Crystal record: Mg2Mn3AlTe8 (R-3m)

Mg2Mn3AlTe8 was built from Mg2Mn3AlSe8 (R-3m; itself made from Mg2Mn3AlS8 by substitution) by replacing Se by Te.

Method
Structure relaxed by PBEsol in the program VASP. Also run on that structure: r2SCAN (GPAW) and revPBE (GPAW). Relaxed separately: the machine-learned potential SevenNet-0.

Computing times, on virtual CPUs of a shared server
Method | k-points | One run
PBEsol (VASP) | 5×5×5 | not given
revPBE (GPAW) | 5×5×5 | 5.1 min on 6 CPUs
r2SCAN (GPAW) | 5×5×5 | 13 min on 8 CPUs
SevenNet-0 | n/a | under 1 s on 1 CPU
One run is the wall time to compute the 14-atom cell from scratch, at fixed geometry with those k-points, plus any analysis of its bands, orbitals and charges, which differs between methods.

The density of states is a broadened average over interpolated bands, and can be 20% or more from the value at the Fermi level itself. The formation energy's elemental references include antiferromagnetic fcc Mn. Bulk Mg2Mn3AlTe8 was computed with parallel spins. At its relaxed geometry under PBEsol, one antiparallel start ends within 15 meV per magnetic atom, so the true order is left open.

Structure
The crystal is trigonal, R-3m (No. 166, hexagonal axes), with a = 8.158 Å, c = 20.127 Å. Its sites are Mg 6c (0, 0, 0.1250); Al 3b (0, 0, 1/2); Mn 9e (0, 1/2, 0); Te 6c (0, 0, 0.2614), 18h (0.1826, 0.3652, 0.0773).

Stability
At 0 K, SevenNet-0 finds no imaginary vibration at the zone centre.

Properties
Formation energy (eV/atom): PBEsol gives −0.303, SevenNet-0 gives −0.367
Spin moment per atom (μB): PBEsol gives 0.82, r2SCAN gives 0.86, revPBE gives 0.83
Volume per atom (Å³): PBEsol gives 27.62, SevenNet-0 gives 29.48
Bulk modulus (GPa): SevenNet-0 gives 35
Density of states within 0.4 eV of E_F (states/eV per atom): PBEsol gives 0.45, r2SCAN gives 0.30, revPBE gives 0.41

It has no band gap in PBEsol, and the states at the Fermi level are mainly Mn d and Te p.